Crystal record: HfNb2SnO8 (P-4m2)

HfNb2SnO8 was derived from HfZr2TiO8 (P-4m2; itself made from HfO2 by substitution) by replacing Ti by Sn, then replacing Zr by Nb.

Method
The geometry is from PBE (VASP, 520 eV cutoff) under symmetry constraints. Values from the machine-learned potential MACE-MPA-0 follow a separate relaxation.

Computing times, on virtual CPUs of a shared server
Method | k-points | One run
PBE (VASP) | 8×8×3 | 4.1 min on 1 CPU
MACE-MPA-0 | n/a | under 1 s on 1 CPU
One run is the wall time to compute the 12-atom cell from scratch, at fixed geometry with those k-points, plus any analysis of its bands, orbitals and charges, which differs between methods.

A machine-learned potential finds that this structure, once disturbed, distorts and gains at least 115 meV per atom. The density of states is a broadened average over interpolated bands, and can be 20% or more from the value at the Fermi level itself.

Structure
{"space_group": "P-4m2 (No. 115)", "abc_angstrom": [3.545, 3.545, 11.175], "angles": [90, 90, 90], "sites": [["O", "2g", 0, 0.5, 0.1318], ["O", "2g", 0.5, 0, 0.1868], ["O", "2g", 0.5, 0, 0.4093], ["O", "2g", 0, 0.5, 0.3546], ["Sn", "1b", 0.5, 0.5, 0], ["Nb", "2e", 0, 0, 0.2577], ["Hf", "1c", 0.5, 0.5, 0.5]]}

Stability
At 0 K, MACE-MPA-0 finds it unstable, with imaginary vibration at the zone centre (down to 101i cm⁻¹).

Properties
Method | Formation energy (eV/atom) | Volume per atom (Å³) | Density of states within 0.4 eV of E_F (states/eV per atom)
PBE | −2.460 | 11.70 | 0.20
MACE-MPA-0 | n/a | 11.81 | n/a

It has no band gap in PBE, and the states at the Fermi level are mainly Nb d and O p.